Relaxed structures: SrNbO2Se

In SrNbO2Se, every Nb atom was replaced by V, Ta or W. Each began in the structure of SrNbO2Se, and the atoms and the lattice relaxed within its symmetry.

SrVO2Se (P4/mmm), held on the lattice of SrNbO2Se, spin-polarized, relaxed in LDA (VASP):
{"group": "P4/mmm", "cell": {"a": 4.043, "c": 5.115}, "sites": [["O", "2f", 0, 0.5, 0], ["Se", "1b", 0, 0, 0.5], ["Sr", "1d", 0.5, 0.5, 0.5], ["V", "1a", 0, 0, 0]]}
